Relaxed structures: LiCa3MgB3N6

In LiCa3MgB3N6, one N atom in 12 was replaced by C or O. All runs used one cell of 28 atoms, in which the atoms and the lattice relaxed.

C substituting for N in LiCa3MgB3N6 (R-3m), 1 in 12, spin-polarized, relaxed in r2SCAN:
28
Lattice="0 5.8 -3.8311 -5.026 2.9416 3.8934 5.026 2.9416 3.8934" pbc="T T T"
Li 0 5.802 -3.82
C 0 4.114 -2.35
Mg 0 5.882 -0.902
B -2.523 4.387 0.041
B 2.523 4.387 0.041
N -1.54 5.02 0.677
N 1.54 5.02 0.677
N 0 7.577 0.687
Ca 0 2.984 0.886
Ca -2.487 7.309 1.036
Ca 2.487 7.309 1.036
N -1.496 0.969 1.244
N 1.496 0.969 1.244
B -2.507 1.485 1.935
B 2.507 1.485 1.935
Li 0 5.852 1.986
Ca -2.483 4.378 2.918
Ca 2.483 4.378 2.918
Ca 0 8.755 2.998
N 0 4.108 3.242
N -1.516 6.693 3.307
N 1.516 6.693 3.307
B 0 2.941 3.875
Mg 0 5.817 4.865
B 0 8.653 5.9
N 0 7.425 6.373
N -1.504 4.945 6.515
N 1.504 4.945 6.515

C substituting for N in LiCa3MgB3N6 (R-3m), 1 in 12, spin-polarized, relaxed in PBEsol:
28
Lattice="0 5.7727 -3.8121 -4.9937 2.9244 3.869 4.9937 2.9244 3.869" pbc="T T T"
Li 0 5.773 -3.798
C 0 4.102 -2.363
Mg 0 5.853 -0.898
B -2.505 4.364 0.036
B 2.505 4.364 0.036
N -1.519 5.006 0.671
N 1.519 5.006 0.671
N 0 7.54 0.709
Ca 0 2.971 0.876
Ca -2.475 7.273 1.033
Ca 2.475 7.273 1.033
N -1.477 0.963 1.224
N 1.477 0.963 1.224
B -2.491 1.477 1.924
B 2.491 1.477 1.924
Li 0 5.822 1.971
Ca -2.474 4.354 2.891
Ca 2.474 4.354 2.891
Ca 0 8.707 2.988
N 0 4.084 3.193
N -1.498 6.642 3.282
N 1.498 6.642 3.282
B 0 2.923 3.852
Mg 0 5.779 4.831
B 0 8.609 5.856
N 0 7.377 6.349
N -1.485 4.918 6.488
N 1.485 4.918 6.488

O substituting for N in LiCa3MgB3N6 (R-3m), 1 in 12, spin-polarized, relaxed in r2SCAN:
28
Lattice="0 5.7039 -3.8001 -4.9455 2.9762 3.987 4.9455 2.9762 3.987" pbc="T T T"
N -1.473 6.464 -2.398
N 1.473 6.464 -2.398
B 0 3.034 -1.776
B -2.441 7.158 -1.798
B 2.441 7.158 -1.798
Mg 0 5.812 -0.662
B -2.479 4.364 0.12
B 2.479 4.364 0.12
N 0 7.474 0.726
N -1.526 4.941 0.85
N 1.526 4.941 0.85
Ca 0 2.934 1.002
Ca -2.499 7.207 1.12
Ca 2.499 7.207 1.12
Li 0 5.823 2.157
Ca 0 8.719 2.96
Ca -2.467 4.42 3.075
Ca 2.467 4.42 3.075
N -1.5 6.766 3.397
N 1.5 6.766 3.397
N 0 4.199 3.465
B 0 2.977 3.967
Mg 0 5.971 5.038
O 0 9.672 5.035
N -1.532 5.119 6.586
N 1.532 5.119 6.586
N 0 7.721 6.673
Li 0 5.974 7.945

O substituting for N in LiCa3MgB3N6 (R-3m), 1 in 12, spin-polarized, relaxed in PBEsol:
28
Lattice="0 5.6708 -3.7802 -4.9239 2.9605 3.9685 4.9239 2.9605 3.9685" pbc="T T T"
N -1.461 6.419 -2.392
N 1.461 6.419 -2.392
B 0 3.01 -1.77
B -2.431 7.119 -1.785
B 2.431 7.119 -1.785
Mg 0 5.77 -0.677
B -2.463 4.337 0.116
B 2.463 4.337 0.116
N 0 7.419 0.727
N -1.509 4.906 0.864
N 1.509 4.906 0.864
Ca 0 2.916 1.009
Ca -2.479 7.164 1.113
Ca 2.479 7.164 1.113
Li 0 5.792 2.136
Ca 0 8.674 2.941
Ca -2.454 4.401 3.066
Ca 2.454 4.401 3.066
N -1.486 6.735 3.364
N 1.486 6.735 3.364
N 0 4.196 3.458
B 0 2.963 3.951
Mg 0 5.936 5.006
O 0 9.628 5.013
N -1.519 5.101 6.569
N 1.519 5.101 6.569
N 0 7.677 6.667
Li 0 5.941 7.906
